Relaxed structures: SiO2

The crystal structure of SiO2 was changed from P3121 to I-42d or rutile. The composition was held, and the atoms and the lattice relaxed within each structure's symmetry.

SiO2 (P3121), relaxed in PBEsol (VASP):
{"group": "P3_121", "cell": {"a": 4.958, "c": 5.452}, "sites": [["O", "6c", 0.1467, 0.7337, 0.453], ["Si", "3a", 0, 0.4706, "2/3"]]}

SiO2 (I-42d), relaxed in PBEsol (VASP):
{"group": "I-42d", "cell": {"a": 5.005, "c": 7.353}, "sites": [["O", "8d", 0.0927, 0.25, 0.125], ["Si", "4a", 0, 0, 0]]}

SiO2 (P42/mnm), relaxed in PBEsol (VASP):
{"group": "P4_2/mnm", "cell": {"a": 4.194, "c": 2.683}, "sites": [["O", "4f", 0.1941, 0.8059, 0.5], ["Si", "2a", 0, 0, 0]]}
